Relaxed structures: Sr2ZrTiO6

Hydrostatic pressure was applied to Sr2ZrTiO6. The atoms and the lattice relaxed at each pressure.

Sr2ZrTiO6 (P4/mmm), at 1.5 GPa, relaxed in PBE (VASP):
{"group": "P4/mmm", "cell": {"a": 5.708, "c": 4.072}, "sites": [["O", "1a", 0, 0, 0], ["O", "1c", 0.5, 0.5, 0], ["O", "4k", 0.2578, 0.2578, 0.5], ["Sr", "2f", 0, 0.5, 0], ["Ti", "1d", 0.5, 0.5, 0.5], ["Zr", "1b", 0, 0, 0.5]]}

Sr2ZrTiO6 (P4/mmm), at 3 GPa, relaxed in PBE (VASP):
{"group": "P4/mmm", "cell": {"a": 5.691, "c": 4.06}, "sites": [["O", "1a", 0, 0, 0], ["O", "1c", 0.5, 0.5, 0], ["O", "4k", 0.2578, 0.2578, 0.5], ["Sr", "2f", 0, 0.5, 0], ["Ti", "1d", 0.5, 0.5, 0.5], ["Zr", "1b", 0, 0, 0.5]]}

Sr2ZrTiO6 (P4/mmm), at 6 GPa, relaxed in PBE (VASP):
{"group": "P4/mmm", "cell": {"a": 5.66, "c": 4.037}, "sites": [["O", "1a", 0, 0, 0], ["O", "1c", 0.5, 0.5, 0], ["O", "4k", 0.2578, 0.2578, 0.5], ["Sr", "2f", 0, 0.5, 0], ["Ti", "1d", 0.5, 0.5, 0.5], ["Zr", "1b", 0, 0, 0.5]]}
